Relaxed structures: Ti5Ta5W2

One point defect at a time was put into Ti5Ta5W2: Ta-on-Ti antisite (next to 6 Ta, 4 Ti and 4 W); Ti-on-Ta antisite (site 1 of 3); W-on-Ta antisite (site 3 of 3). The perfect cell has 36 atoms. Its lattice was held, and the atoms relaxed.

Ti5Ta5W2 (C2/m), relaxed in r2SCAN:
{"group": "C2/m", "cell": {"a": 13.766, "b": 4.579, "c": 7.952, "beta": 124.77}, "sites": [["Ta", "2d", 0, 0.5, 0.5], ["Ta", "4i", 0.0893, 0, 0.427], ["Ta", "4i", 0.1568, 0.5, 0.3122], ["Ti", "2a", 0, 0, 0], ["Ti", "4i", 0.1707, 0, 0.8473], ["Ti", "4i", 0.2469, 0.5, 0.7357], ["W", "4i", 0.0856, 0.5, 0.9158]]}

Ti5Ta5W2 (C2/m), relaxed in PBEsol:
{"group": "C2/m", "cell": {"a": 13.653, "b": 4.538, "c": 7.902, "beta": 124.93}, "sites": [["Ta", "2d", 0, 0.5, 0.5], ["Ta", "4i", 0.0887, 0, 0.4256], ["Ta", "4i", 0.1583, 0.5, 0.315], ["Ti", "2a", 0, 0, 0], ["Ti", "4i", 0.17, 0, 0.8471], ["Ti", "4i", 0.2468, 0.5, 0.7389], ["W", "4i", 0.0857, 0.5, 0.9164]]}

A neutral Ta-on-Ti antisite (next to 6 Ta, 4 Ti and 4 W) in Ti5Ta5W2 (C2/m), 36-atom cell, relaxed in r2SCAN:
{"group": "C2/m", "cell": {"a": 13.766, "b": 13.737, "c": 7.952, "beta": 124.77}, "sites": [["Ta", "2a", 0, 0, 0], ["Ta", "2d", 0, 0.5, 0.5], ["Ta", "4h", 0, 0.1665, 0.5], ["Ta", "4i", 0.0894, 0, 0.4276], ["Ta", "4i", 0.1566, 0.5, 0.3123], ["Ta", "8j", 0.0893, 0.3334, 0.4266], ["Ta", "8j", 0.1584, 0.1672, 0.3145], ["Ti", "4g", 0, 0.3327, 0], ["Ti", "4i", 0.1707, 0, 0.8475], ["Ti", "4i", 0.2446, 0.5, 0.7357], ["Ti", "8j", 0.1701, 0.3328, 0.8467], ["Ti", "8j", 0.2469, 0.166, 0.7359], ["W", "4i", 0.0858, 0.5, 0.9159], ["W", "8j", 0.0852, 0.1658, 0.9163]]}

A neutral Ta-on-Ti antisite (next to 6 Ta, 4 Ti and 4 W) in Ti5Ta5W2 (C2/m), 36-atom cell, relaxed in PBEsol:
{"group": "C2/m", "cell": {"a": 13.653, "b": 13.614, "c": 7.902, "beta": 124.93}, "sites": [["Ta", "2a", 0, 0, 0], ["Ta", "2d", 0, 0.5, 0.5], ["Ta", "4h", 0, 0.1665, 0.5], ["Ta", "4i", 0.089, 0, 0.4264], ["Ta", "4i", 0.158, 0.5, 0.3148], ["Ta", "8j", 0.0887, 0.3334, 0.4253], ["Ta", "8j", 0.1598, 0.1674, 0.3173], ["Ti", "4g", 0, 0.3329, 0], ["Ti", "4i", 0.1703, 0, 0.8471], ["Ti", "4i", 0.2452, 0.5, 0.7388], ["Ti", "8j", 0.1696, 0.333, 0.8465], ["Ti", "8j", 0.2469, 0.1662, 0.7393], ["W", "4i", 0.0859, 0.5, 0.9166], ["W", "8j", 0.0854, 0.1662, 0.9169]]}

A neutral Ti-on-Ta antisite (site 1 of 3) in Ti5Ta5W2 (C2/m), 36-atom cell, relaxed in r2SCAN (doubtful: the result may have an error that comes from the set-up or the analysis):
{"group": "C2/m", "cell": {"a": 13.766, "b": 13.737, "c": 7.952, "beta": 124.77}, "sites": [["Ta", "4h", 0, 0.1664, 0.5], ["Ta", "4i", 0.0894, 0, 0.4269], ["Ta", "4i", 0.1547, 0.5, 0.3119], ["Ta", "8j", 0.0897, 0.3326, 0.4278], ["Ta", "8j", 0.1571, 0.1669, 0.3127], ["Ti", "2a", 0, 0, 0], ["Ti", "2d", 0, 0.5, 0.5], ["Ti", "4g", 0, 0.3336, 0], ["Ti", "4i", 0.1706, 0, 0.8488], ["Ti", "4i", 0.2462, 0.5, 0.7331], ["Ti", "8j", 0.1699, 0.3336, 0.8463], ["Ti", "8j", 0.2473, 0.166, 0.7365], ["W", "4i", 0.087, 0.5, 0.92], ["W", "8j", 0.0853, 0.1668, 0.9154]]}

A neutral Ti-on-Ta antisite (site 1 of 3) in Ti5Ta5W2 (C2/m), 36-atom cell, relaxed in PBEsol (doubtful: the result may have an error that comes from the set-up or the analysis):
{"group": "C2/m", "cell": {"a": 13.653, "b": 13.614, "c": 7.902, "beta": 124.93}, "sites": [["Ta", "4h", 0, 0.1667, 0.5], ["Ta", "4i", 0.0888, 0, 0.4259], ["Ta", "4i", 0.1564, 0.5, 0.3143], ["Ta", "8j", 0.089, 0.333, 0.4265], ["Ta", "8j", 0.1584, 0.1669, 0.3154], ["Ti", "2a", 0, 0, 0], ["Ti", "2d", 0, 0.5, 0.5], ["Ti", "4g", 0, 0.3336, 0], ["Ti", "4i", 0.1701, 0, 0.8486], ["Ti", "4i", 0.2463, 0.5, 0.7363], ["Ti", "8j", 0.1693, 0.3337, 0.8461], ["Ti", "8j", 0.2472, 0.1663, 0.7396], ["W", "4i", 0.0867, 0.5, 0.9189], ["W", "8j", 0.0856, 0.1668, 0.9163]]}

A neutral W-on-Ta antisite (site 3 of 3) in Ti5Ta5W2 (C2/m), 36-atom cell, relaxed in r2SCAN:
36
Lattice="-4.5543 0 6.5184 6.883 -6.8687 0.0208 6.883 6.8687 0.0208" pbc="T T T"
Ti 6.889 -6.846 0.033
Ti 6.889 2.267 0.033
W 5.338 4.579 0.488
W 5.321 -4.578 0.577
W 5.321 -0.001 0.577
Ti 3.852 -2.29 1.013
Ti 10.717 -0.008 1.037
Ti 3.834 2.298 1.016
Ti 2.298 -0.02 1.742
Ti 9.157 -2.29 1.791
Ti 9.181 2.309 1.763
Ta 7.622 4.579 2.042
Ta 7.619 -4.589 2.064
Ta 7.619 0.01 2.064
Ta 6.185 -2.29 2.823
Ta -0.711 -0.015 2.782
Ta 6.172 2.304 2.803
Ta 4.611 -4.589 3.292
Ta 4.611 0.01 3.292
Ta 4.618 4.579 3.253
Ta 3.053 -2.29 3.74
Ta 9.901 -0.05 3.797
Ta 3.018 2.34 3.777
W 1.572 4.579 4.441
Ta 1.586 -4.589 4.498
Ta 1.586 0.01 4.498
Ti 0.019 -2.29 4.811
Ti 6.963 -0.071 4.848
Ti 0.08 2.36 4.827
Ti -1.507 0.01 5.525
Ti 5.376 2.28 5.546
Ti 5.335 -2.29 5.558
W 3.866 4.579 5.947
W 3.883 -4.579 5.994
W 3.883 0 5.994
Ti 2.33 -2.29 6.538

A neutral W-on-Ta antisite (site 3 of 3) in Ti5Ta5W2 (C2/m), 36-atom cell, relaxed in PBEsol:
36
Lattice="-4.5306 0 6.474 6.8264 -6.8069 0.0062 6.8264 6.8069 0.0062" pbc="T T T"
Ti 6.83 -6.791 0.018
Ti 6.83 2.253 0.018
W 5.29 4.538 0.481
W 5.277 -4.535 0.555
W 5.277 -0.003 0.555
Ti 3.822 -2.269 0.999
Ti 10.635 -0.005 1.004
Ti 3.809 2.274 0.998
Ti 9.097 -2.269 1.734
Ti 2.287 -0.015 1.698
Ti 9.114 2.284 1.704
Ta 7.561 -4.545 2.047
Ta 7.561 0.007 2.047
Ta 7.562 4.538 2.031
Ta 6.125 -2.269 2.777
Ta -0.717 -0.01 2.753
Ta 6.109 2.279 2.759
Ta 4.572 4.538 3.224
Ta 4.564 -4.546 3.252
Ta 4.564 0.008 3.252
Ta 3.019 -2.269 3.715
Ta 2.99 2.312 3.745
Ta 9.816 -0.043 3.751
Ta 1.557 -4.545 4.439
Ta 1.557 0.007 4.439
W 1.545 4.538 4.396
Ti -0.001 -2.269 4.793
Ti 6.882 -0.061 4.804
Ti 0.055 2.33 4.798
Ti 5.283 -2.269 5.501
Ti -1.512 0.01 5.482
Ti 5.314 2.259 5.488
W 3.838 -4.539 5.94
W 3.838 0.001 5.94
W 3.82 4.538 5.904
Ti 2.296 -2.269 6.479
